Relaxed structures: Ni8CO

In Ni8CO, the spins of the Ni atoms were started parallel, alternating in sign from one plane of Ni to the next, or absent. The atoms, the lattice and the sizes of the moments relaxed in each state.

Ni8CO (P4/mmm), spins ferromagnetic, relaxed in PBEsol:
{"group": "P4/mmm", "cell": {"a": 3.7, "c": 7.383}, "sites": [["C", "1c", 0.5, 0.5, 0], ["Ni", "2e", 0, 0.5, 0.5], ["Ni", "2f", 0, 0.5, 0], ["Ni", "2g", 0, 0, 0.2534], ["Ni", "2h", 0.5, 0.5, 0.2415], ["O", "1d", 0.5, 0.5, 0.5]]}

Ni8CO (P4/mmm), spins alternating (100) planes, relaxed in PBEsol:
{"group": "P4/mmm", "cell": {"a": 3.7, "c": 7.382}, "sites": [["C", "1c", 0.5, 0.5, 0], ["Ni", "2e", 0, 0.5, 0.5], ["Ni", "2f", 0, 0.5, 0], ["Ni", "2g", 0, 0, 0.2534], ["Ni", "2h", 0.5, 0.5, 0.2415], ["O", "1d", 0.5, 0.5, 0.5]]}

Ni8CO (P4/mmm), spins alternating (110) planes, relaxed in PBEsol:
{"group": "P4/mmm", "cell": {"a": 3.7, "c": 7.382}, "sites": [["C", "1c", 0.5, 0.5, 0], ["Ni", "2e", 0, 0.5, 0.5], ["Ni", "2f", 0, 0.5, 0], ["Ni", "2g", 0, 0, 0.2534], ["Ni", "2h", 0.5, 0.5, 0.2415], ["O", "1d", 0.5, 0.5, 0.5]]}

Ni8CO (P4/mmm), no spin, relaxed in PBEsol:
{"group": "P4/mmm", "cell": {"a": 3.698, "c": 7.371}, "sites": [["C", "1c", 0.5, 0.5, 0], ["Ni", "2e", 0, 0.5, 0.5], ["Ni", "2f", 0, 0.5, 0], ["Ni", "2g", 0, 0, 0.2532], ["Ni", "2h", 0.5, 0.5, 0.2412], ["O", "1d", 0.5, 0.5, 0.5]]}
